Relaxed structures: TaWTe4

The amount of Br in strained TaWTe4 was varied, by putting it in place of one Te atom (next to 3 W) in cells of 24 and 6 atoms. In each cell the atoms and the lattice normal to the strained plane relaxed.

TaWTe4 (P-6m2), under -3% of biaxial strain in the (0001) plane, relaxed in rev-vdW-DF2 (Quantum ESPRESSO):
{"group": "P-6m2", "cell": {"a": 3.496, "c": 14.21}, "sites": [["Ta", "1b", 0, 0, 0.5], ["Te", "2g", 0, 0, 0.13], ["Te", "2i", "2/3", "1/3", 0.3656], ["W", "1e", "2/3", "1/3", 0]]}

Br substituting for Te (next to 3 W) in TaWTe4 (P-6m2), under -3% of biaxial strain in the (0001) plane, 6.25% Br, relaxed in rev-vdW-DF2 (Quantum ESPRESSO) (doubtful: the cells may differ in a second way, such as a distortion that only some of them made, so their differences needn't come from the stated change):
{"group": "P3m1", "cell": {"a": 6.993, "c": 14.066}, "sites": [["Br", "1a", 0, 0, 0.8786], ["Ta", "1a", 0, 0, 0.5], ["Ta", "3d", 0.5091, 0.0181, 0.5005], ["Te", "1a", 0, 0, 0.1326], ["Te", "1b", "1/3", "2/3", 0.3719], ["Te", "1b", "1/3", "2/3", 0.6288], ["Te", "3d", 0.0008, 0.5004, 0.8666], ["Te", "3d", 0.3312, 0.1656, 0.6383], ["Te", "3d", 0.3324, 0.1662, 0.3626], ["Te", "3d", 0.5011, 0.0023, 0.1299], ["W", "1b", "1/3", "2/3", 0.9988], ["W", "3d", 0.3293, 0.1647, 0.9985]]}

Br substituting for Te (next to 3 W) in TaWTe4 (P-6m2), under -3% of biaxial strain in the (0001) plane, 25% Br, relaxed in rev-vdW-DF2 (Quantum ESPRESSO):
6
Lattice="-3.4963 0 0 1.7481 -3.0279 0 0 0 13.9328" pbc="T T T"
Te 0 -2.019 1.807
Te 0 0 5.078
Ta 0 -2.019 6.988
Te 0 0 8.887
Br 0 -2.019 12.091
W 0 0 13.913
